Relaxed structures: Cu3Sn

In Cu3Sn, every Sn atom was replaced by Ag, Pb or Bi. Each began in the structure of Cu3Sn, and the atoms and the lattice relaxed within its symmetry.

Cu3Pb (Pmmn), relaxed in PBEsol (VASP):
{"group": "Pmmn", "origin": 2, "cell": {"a": 4.157, "b": 5.366, "c": 5.489}, "sites": [["Cu", "2a", 0.25, 0.25, 0.2606], ["Cu", "4e", 0.25, 0.5089, 0.6321], ["Pb", "2b", 0.25, 0.75, 0.1182]]}

Cu3Bi (Pmmn), relaxed in PBEsol (VASP):
{"group": "Pmmn", "origin": 2, "cell": {"a": 4.139, "b": 5.372, "c": 5.648}, "sites": [["Bi", "2b", 0.25, 0.75, 0.1236], ["Cu", "2a", 0.25, 0.25, 0.2668], ["Cu", "4e", 0.25, 0.5097, 0.6277]]}

Cu3Bi (Pmmn), held on the lattice of Cu3Sn, relaxed in r2SCAN (VASP):
{"group": "Pmmn", "origin": 2, "cell": {"a": 4.287, "b": 5.485, "c": 4.786}, "sites": [["Bi", "2b", 0.25, 0.75, 0.1474], ["Cu", "2a", 0.25, 0.25, 0.2244], ["Cu", "4e", 0.25, 0.5053, 0.6437]]}

Cu3Bi (Pmmn), held on the lattice of Cu3Sn, relaxed in PBEsol (VASP):
{"group": "Pmmn", "origin": 2, "cell": {"a": 4.264, "b": 5.443, "c": 4.776}, "sites": [["Bi", "2b", 0.25, 0.75, 0.1448], ["Cu", "2a", 0.25, 0.25, 0.2247], ["Cu", "4e", 0.25, 0.5055, 0.6436]]}
